Relaxed structures: MgZn4CdO6

In MgZn4CdO6, every Cd atom was replaced by Co, Cu or Sn. Each began in the structure of MgZn4CdO6, and the atoms and the lattice relaxed within its symmetry.

MgZn4CuO6 (P3m1), held on the lattice of MgZn4CdO6, spin-polarized, relaxed in PBE:
{"group": "P3m1", "cell": {"a": 3.329, "c": 16.24}, "sites": [["Cu", "1a", 0, 0, 0.8338], ["Mg", "1a", 0, 0, 0.5023], ["O", "1a", 0, 0, 0.0396], ["O", "1a", 0, 0, 0.3753], ["O", "1a", 0, 0, 0.7051], ["O", "1c", "2/3", "1/3", 0.207], ["O", "1c", "2/3", "1/3", 0.5392], ["O", "1c", "2/3", "1/3", 0.8717], ["Zn", "1a", 0, 0, 0.1667], ["Zn", "1c", "2/3", "1/3", 0.3339], ["Zn", "1c", "2/3", "1/3", 0.6659], ["Zn", "1c", "2/3", "1/3", 0.9989]]}
